Relaxed structures: CdZnBr4

In CdZnBr4, a fraction x of the Cd atoms was replaced by Ca. Every composition used one cell of 12 atoms with 2 of these sites, and the atoms and the lattice relaxed.

CdZnBr4 (P-1), relaxed in PBE+D3(BJ) (VASP):
{"group": "P-1", "cell": {"a": 3.861, "b": 6.632, "c": 6.75, "alpha": 100.01, "beta": 90.01, "gamma": 106.92}, "sites": [["Br", "2i", 0.1249, 0.2499, 0.358], ["Br", "2i", 0.3798, 0.7595, 0.1127], ["Cd", "1f", 0.5, 0, 0.5], ["Zn", "1a", 0, 0, 0]]}

CaZnBr4 (C2/m), relaxed in PBE+D3(BJ) (VASP):
{"group": "C2/m", "cell": {"a": 12.677, "b": 3.948, "c": 6.94, "beta": 101.16}, "sites": [["Br", "4i", 0.1202, 0.5, 0.8968], ["Br", "4i", 0.1268, 0, 0.352], ["Ca", "2d", 0, 0.5, 0.5], ["Zn", "2a", 0, 0, 0]]}
